Crystal record: HfTa3Al2C2 (P3m1)

This crystal was built from TiTa3Al2C2 (P3m1; itself made from TiNb3Al2C2 by substitution) by replacing Ti by Hf.

The geometry is from PBEsol (our DFT code, 420 eV cutoff) under symmetry constraints. Values from the machine-learned potential PET-MAD-S 1.6 and RPBE (GPAW) follow a separate relaxation.

Computing times, on virtual CPUs of a shared Intel Xeon (Granite Rapids) server
Method | k-points | One run
PBEsol (our DFT code) | 13×13×3 | 68 s on 1 CPU
RPBE (GPAW) | 13×13×3 | not given
r2SCAN (our DFT code) | 13×13×3 | 59 s on 1 CPU
PET-MAD-S 1.6 | n/a | under 1 s on 1 CPU
One run is the wall time to compute the 8-atom cell from scratch, at fixed geometry with those k-points, plus any analysis of its bands, orbitals and charges, which differs between methods.

The formation energy's elemental references include diamond-cubic C. The resistivity is only the part that phonons cause in a perfect, ordered crystal, by the Boltzmann equation with harmonic phonons and no thermal expansion. In tests, half of 39 compounds measured 1.2 to 2 times PBEsol's, in part from their defects. A third measured more, carbides often several times as much, and a few somewhat less. Spin-orbit coupling is left out, and can matter with Hf or Ta: in tests with Ta, W, Re, Ir and Pt, leaving it out put the resistivity 4 to 36% low. The mean over directions is the inverse of the mean conductivity, and is near a polycrystal's value.

The crystal is trigonal (P3m1). Its primitive cell in fractional coordinates:
a, b, c = 3.099, 3.099, 14.005 Å; α, β, γ = 90°, 90°, 120°
C 0.3333 0.6667 0.5061
C 0.3333 0.6667 0.9977
Al 0 0 0.7518
Al 0.6667 0.3333 0.244
Hf 0 0 0.4119
Ta 0.6667 0.3333 0.5935
Ta 0.6667 0.3333 0.9094
Ta 0 0 0.0856

Method | Formation energy (eV/atom) | Volume per atom (Å³) | Resistivity from phonons at 300 K (mean over directions), in μΩ cm | Bulk modulus (GPa)
PBEsol | −0.629 | 14.56 | 21.2 | 191
PET-MAD-S 1.6 | −0.657 | 14.76 | n/a | 151
RPBE | −0.607 | 15.22 | n/a | n/a

It has no band gap in PBEsol, and the states at the Fermi level are mainly Ta d.

At 0 K, PBEsol finds no imaginary vibration in a supercell of 144 atoms.